Relaxed structures: CaRuZn

In CaRuZn, one Ca atom in 12 was replaced by Sr, La or Hf. All runs used one cell of 36 atoms, in which the atoms and the lattice relaxed.

CaRuZn (C2/m), relaxed in r2SCAN:
{"group": "C2/m", "cell": {"a": 9.247, "b": 5.453, "c": 5.145, "beta": 123.77}, "sites": [["Ca", "4i", 0.1327, 0, 0.3827], ["Ru", "2b", 0, 0.5, 0], ["Ru", "2d", 0, 0.5, 0.5], ["Zn", "4e", 0.25, 0.25, 0]]}

CaRuZn (C2/m), relaxed in PBEsol:
{"group": "C2/m", "cell": {"a": 9.174, "b": 5.397, "c": 5.124, "beta": 123.92}, "sites": [["Ca", "4i", 0.1322, 0, 0.3822], ["Ru", "2b", 0, 0.5, 0], ["Ru", "2d", 0, 0.5, 0.5], ["Zn", "4e", 0.25, 0.25, 0]]}

CaRuZn (C2/m), relaxed in HSE06:
{"group": "C2/m", "cell": {"a": 9.299, "b": 5.495, "c": 5.12, "beta": 123.36}, "sites": [["Ca", "4i", 0.1333, 0, 0.3834], ["Ru", "2b", 0, 0.5, 0], ["Ru", "2d", 0, 0.5, 0.5], ["Zn", "4e", 0.25, 0.25, 0]]}

CaRuZn (C2/m), relaxed in HISS:
{"group": "C2/m", "cell": {"a": 9.302, "b": 5.481, "c": 5.105, "beta": 123.25}, "sites": [["Ca", "4i", 0.1331, 0, 0.3831], ["Ru", "2b", 0, 0.5, 0], ["Ru", "2d", 0, 0.5, 0.5], ["Zn", "4e", 0.25, 0.25, 0]]}

Sr substituting for Ca in CaRuZn (C2/m), 1 in 12, relaxed in r2SCAN:
36
Lattice="5.1529 0 7.6924 5.1569 0 -7.6951 2.5765 8.2214 3.8462" pbc="T T T"
Ca 5.138 1.37 -4.732
Zn 7.733 2.759 -3.825
Zn 7.734 5.483 -3.844
Ca 5.153 4.114 -2.945
Ru 3.886 1.37 -1.954
Ru 6.436 1.37 -1.933
Ru 9.014 6.821 -1.908
Ru 6.444 6.855 -1.925
Ca 7.735 4.127 -0.907
Zn 5.188 2.762 -0.016
Zn 10.278 2.757 -0.014
Zn 5.154 5.486 -0.008
Zn 10.311 5.479 0.002
Zn 5.155 8.216 -0.003
Zn 10.309 8.203 0.021
Sr 2.579 1.37 0.919
Ca 7.731 1.37 0.893
Ca 7.729 6.848 0.901
Ru 3.875 4.146 1.936
Ru 6.442 4.111 1.918
Ru 9.021 4.107 1.921
Ru 11.59 4.141 1.938
Ca 5.152 6.835 2.939
Ca 10.312 6.835 2.94
Ca 5.172 1.37 2.958
Zn 7.731 2.746 3.843
Zn 7.731 5.475 3.839
Zn 7.764 8.2 3.831
Zn 12.854 8.205 3.833
Ca 5.156 4.108 4.746
Ru 6.425 1.37 5.739
Ru 3.871 1.37 5.762
Ru 6.451 6.816 5.782
Ru 9.018 6.85 5.764
Ca 7.728 4.126 6.786
Ca 7.733 6.854 8.592

Sr substituting for Ca in CaRuZn (C2/m), 1 in 12, relaxed in PBEsol:
36
Lattice="5.1306 0 7.6216 5.1336 0 -7.6236 2.5653 8.1295 3.8108" pbc="T T T"
Ca 5.119 1.355 -4.695
Zn 7.698 2.729 -3.792
Zn 7.699 5.423 -3.808
Ca 5.13 4.068 -2.913
Ru 3.866 1.355 -1.932
Ru 6.413 1.355 -1.913
Ru 8.975 6.747 -1.892
Ru 6.414 6.778 -1.907
Ca 7.7 4.079 -0.902
Zn 5.162 2.728 -0.014
Zn 10.235 2.724 -0.013
Zn 5.132 5.424 -0.005
Zn 10.264 5.416 0.003
Zn 5.132 8.126 -0.002
Zn 10.264 8.11 0.018
Sr 2.567 1.355 0.914
Ca 7.697 1.355 0.892
Ca 7.695 6.772 0.897
Ru 3.857 4.096 1.917
Ru 6.415 4.066 1.901
Ru 8.979 4.062 1.903
Ru 11.54 4.092 1.918
Ca 5.145 1.355 2.925
Ca 5.13 6.761 2.909
Ca 10.266 6.76 2.909
Zn 7.697 2.714 3.808
Zn 7.697 5.415 3.806
Zn 7.727 8.111 3.797
Zn 12.8 8.115 3.798
Ca 5.133 4.063 4.707
Ru 3.849 1.355 5.71
Ru 6.399 1.355 5.691
Ru 6.422 6.743 5.728
Ru 8.981 6.774 5.711
Ca 7.695 4.078 6.719
Ca 7.699 6.776 8.517

La substituting for Ca in CaRuZn (C2/m), 1 in 12, relaxed in r2SCAN:
36
Lattice="5.1763 0 7.6776 5.1765 0 -7.6778 2.5882 8.1927 3.8388" pbc="T T T"
Ca 5.154 1.365 -4.71
Zn 7.761 2.734 -3.826
Zn 7.761 5.452 -3.838
Ca 5.181 4.097 -2.932
Ru 3.895 1.365 -1.908
Ru 6.483 1.365 -1.91
Ru 9.043 1.365 -1.909
Ru 6.461 6.829 -1.921
Ca 7.766 4.118 -0.909
Zn 5.224 2.75 -0.009
Zn 10.307 2.753 -0.009
Zn 5.18 5.462 0.002
Zn 10.349 5.472 0.001
Zn 5.179 8.188 0.011
Zn 10.35 8.189 0.013
La 2.589 1.365 0.851
Ca 7.766 1.365 0.907
Ca 7.769 6.826 0.906
Ru 3.884 4.09 1.915
Ru 6.481 4.09 1.918
Ru 9.049 4.094 1.918
Ca 5.175 6.772 2.912
Ca 10.354 6.805 2.93
Ca 5.2 1.365 2.969
Zn 7.767 2.735 3.85
Zn 7.768 5.461 3.841
Zn 7.812 8.174 3.83
Zn 12.895 8.17 3.829
Ca 5.171 4.088 4.741
Ru 6.46 1.365 5.771
Ru 3.88 6.829 5.753
Ru 6.472 6.833 5.754
Ru 9.069 6.834 5.756
Ca 7.763 4.152 6.751
Ca 7.76 6.836 8.58
Ru 6.468 4.094 9.592

La substituting for Ca in CaRuZn (C2/m), 1 in 12, relaxed in PBEsol:
36
Lattice="5.1497 0 7.6106 5.1496 0 -7.6105 2.5749 8.102 3.8053" pbc="T T T"
Ca 5.129 1.35 -4.676
Zn 7.721 2.704 -3.793
Zn 7.721 5.391 -3.805
Ca 5.153 4.052 -2.902
Ru 3.872 1.35 -1.889
Ru 6.448 1.35 -1.894
Ru 8.998 1.35 -1.893
Ru 6.429 6.753 -1.904
Ca 7.726 4.071 -0.904
Zn 5.194 2.717 -0.009
Zn 10.257 2.721 -0.01
Zn 5.153 5.401 0.001
Zn 10.296 5.411 0.001
Zn 5.152 8.098 0.011
Zn 10.296 8.099 0.013
La 2.575 1.35 0.854
Ca 7.726 1.35 0.903
Ca 7.728 6.75 0.903
Ru 3.862 4.04 1.897
Ru 6.447 4.045 1.902
Ru 9.004 4.05 1.902
Ca 5.171 1.35 2.938
Ca 5.148 6.699 2.882
Ca 10.301 6.732 2.901
Zn 7.727 2.705 3.816
Zn 7.727 5.402 3.807
Zn 7.769 8.085 3.797
Zn 12.832 8.082 3.796
Ca 5.145 4.043 4.704
Ru 6.43 1.35 5.724
Ru 3.861 6.758 5.701
Ru 6.437 6.763 5.702
Ru 9.022 6.758 5.707
Ca 7.723 4.103 6.688
Ca 7.72 6.759 8.509
Ru 6.436 4.045 9.506

La substituting for Ca in CaRuZn (C2/m), 1 in 12, relaxed in HSE06:
36
Lattice="5.1543 0 7.7442 5.1541 0 -7.7441 2.5771 8.263 3.8721" pbc="T T T"
Ca 5.131 1.377 -4.744
Zn 7.727 0.003 -3.868
Zn 7.727 2.751 -3.868
Zn 7.727 5.498 -3.869
Ca 5.16 4.133 -2.965
Ru 3.875 1.377 -1.921
Ru 6.459 1.377 -1.923
Ru 9 1.377 -1.921
Ru 6.431 6.89 -1.938
Ca 7.733 4.152 -0.909
Zn 5.199 2.768 -0.006
Zn 10.267 2.77 -0.003
Zn 5.157 5.51 0.003
Zn 10.304 5.519 0.003
Zn 5.158 8.26 0.009
La 2.58 1.377 0.851
Ca 7.733 1.377 0.909
Ca 7.737 6.885 0.907
Ru 3.865 4.127 1.928
Ru 6.454 4.125 1.932
Ru 9.008 4.127 1.934
Ca 5.152 6.826 2.945
Ca 5.177 1.377 3.002
Ca 10.31 6.866 2.963
Zn 7.735 2.757 3.881
Zn 7.735 5.507 3.875
Zn 7.776 8.249 3.866
Zn 12.844 8.247 3.869
Ca 5.148 4.116 4.774
Ru 6.435 1.377 5.826
Ru 3.866 6.887 5.801
Ru 6.442 6.89 5.8
Ru 9.031 6.892 5.804
Ca 7.729 4.191 6.817
Ca 7.725 6.901 8.646
Ru 6.443 4.13 9.673

Hf substituting for Ca in CaRuZn (C2/m), 1 in 12, relaxed in r2SCAN:
36
Lattice="5.172 0 7.6637 5.1725 0 -7.6641 2.586 8.0762 3.8319" pbc="T T T"
Ca 5.183 1.346 -4.742
Zn 2.589 0 -3.81
Zn 7.751 5.371 -3.832
Ca 5.187 4.03 -2.93
Ru 6.498 1.346 -1.889
Ru 9.021 1.346 -1.889
Ru 6.453 6.719 -1.917
Ru 3.831 1.346 -1.813
Ca 7.753 4.024 -0.895
Zn 0.024 0.017 0.014
Zn 5.152 0.034 0.018
Zn 5.152 2.658 0.018
Zn 5.177 5.364 0.017
Zn 10.337 5.397 0
Hf 2.59 1.346 0.786
Ca 7.763 1.346 0.927
Ca 7.773 6.738 0.902
Ru 1.33 3.932 1.854
Ru 3.84 3.906 1.863
Ru 6.481 4.026 1.925
Ru 9.039 4.049 1.914
Ca 5.164 1.346 2.941
Ca 5.177 6.676 2.888
Ca 10.339 6.744 2.937
Zn 2.582 0.037 3.812
Zn 2.582 2.655 3.812
Zn 7.763 5.404 3.849
Zn 7.761 2.692 3.854
Ca 5.155 4.035 4.74
Ru 3.916 6.836 5.686
Ru 6.426 6.863 5.695
Ru 6.5 1.346 5.848
Ru 9.067 6.742 5.757
Ca 7.763 4.092 6.72
Zn 5.196 2.675 7.678
Ca 7.741 6.734 8.572

Hf substituting for Ca in CaRuZn (C2/m), 1 in 12, relaxed in PBEsol:
36
Lattice="5.1433 0 7.598 5.1434 0 -7.5981 2.5717 7.9971 3.799" pbc="T T T"
Ca 5.148 1.333 -4.703
Zn 2.575 0 -3.776
Zn 7.71 5.315 -3.804
Ca 5.157 3.992 -2.898
Ru 6.45 1.333 -1.877
Ru 8.981 1.333 -1.876
Ru 6.425 6.656 -1.899
Ru 3.817 1.333 -1.803
Ca 7.711 3.986 -0.894
Zn 0.018 0.016 0.012
Zn 5.129 0.03 0.018
Zn 5.129 2.636 0.018
Zn 5.147 5.314 0.012
Zn 10.281 5.348 -0.005
Hf 2.575 1.333 0.797
Ca 7.719 1.333 0.919
Ca 7.729 6.67 0.901
Ru 1.314 3.897 1.843
Ru 3.824 3.873 1.851
Ru 6.44 3.986 1.909
Ru 8.996 4.007 1.9
Ca 5.14 1.333 2.912
Ca 5.147 6.612 2.862
Ca 10.282 6.676 2.905
Zn 2.567 0.037 3.781
Zn 2.567 2.629 3.781
Zn 7.719 2.665 3.822
Zn 7.719 5.348 3.811
Ca 5.128 3.994 4.702
Ru 3.886 6.766 5.642
Ru 9.012 6.677 5.708
Ru 6.396 6.789 5.65
Ru 6.46 1.333 5.792
Ca 7.718 4.051 6.661
Zn 5.161 2.65 7.61
Ca 7.7 6.668 8.501

Hf substituting for Ca in CaRuZn (C2/m), 1 in 12, relaxed in HISS (doubtful: the cells may differ in a second way, such as a distortion that only some of them made, so their differences needn't come from the stated change):
36
Lattice="5.2372 0 7.7215 5.1978 0 -7.6949 2.6186 8.1319 3.8607" pbc="T T T"
Zn 5.22 0.011 -7.613
Ca 5.243 1.355 -4.736
Zn 7.817 5.48 -3.73
Ca 5.226 4.04 -2.995
Ru 6.693 1.355 -1.859
Ru 9.119 1.355 -1.86
Ru 6.304 6.772 -1.94
Ru 3.646 1.355 -1.748
Ca 7.809 4.066 -0.892
Zn 5.184 0.057 -0.043
Zn 5.184 2.654 -0.043
Zn 5.216 5.395 -0.001
Zn 10.458 2.7 0.109
Zn 10.436 5.363 0.131
Hf 2.566 1.355 0.801
Ca 7.826 1.355 0.94
Ca 7.844 6.802 0.866
Ru 1.572 3.864 1.833
Ru 3.979 3.948 1.89
Ru 6.493 4.069 1.93
Ru 8.922 4.071 1.921
Ca 5.23 6.739 2.93
Ca 5.209 1.355 2.965
Ca 10.427 6.776 2.969
Zn 2.644 0.021 3.873
Zn 7.827 0.003 3.878
Zn 2.644 2.689 3.873
Zn 7.827 2.707 3.878
Zn 7.834 5.448 3.86
Ca 5.223 4.086 4.799
Ru 4.191 6.978 5.694
Ru 9.111 6.773 5.791
Ru 6.598 6.895 5.751
Ru 6.495 1.355 5.867
Ca 7.849 4.104 6.791
Ca 7.842 6.757 8.659
